Relaxed structures: CrFePd6

A uniaxial stress strained CrFePd6 along [110]. Positive strain is tensile. The atoms and the rest of the lattice relaxed, so that the only stress is the imposed one.

CrFePd6 (I4mm), +0.75% uniaxial strain along [110], spin-polarized, relaxed in LDA (Quantum ESPRESSO) (doubtful: the cells may be in different spin or electronic states, so their differences needn't come from the stated change):
{"group": "Fmm2", "cell": {"a": 5.371, "b": 5.375, "c": 15.159}, "sites": [["Cr", "4a", 0, 0, 0.8734], ["Fe", "4a", 0, 0, 0.1271], ["Pd", "4a", 0, 0, 0.3754], ["Pd", "4a", 0, 0, 0.6243], ["Pd", "8b", 0.25, 0.25, 0.2499], ["Pd", "8b", 0.25, 0.25, 0.5]]}

CrFePd6 (I4mm), +1.5% uniaxial strain along [110], other dimensions held, spin-polarized, relaxed in LDA (Quantum ESPRESSO) (doubtful: the run may have ended in a false, metastable or unconverged electronic or spin state):
{"group": "Fmm2", "cell": {"a": 5.335, "b": 5.415, "c": 15.119}, "sites": [["Cr", "4a", 0, 0, 0.874], ["Fe", "4a", 0, 0, 0.1272], ["Pd", "4a", 0, 0, 0.3749], ["Pd", "4a", 0, 0, 0.6245], ["Pd", "8b", 0.25, 0.25, 0.0012], ["Pd", "8b", 0.25, 0.25, 0.2485]]}
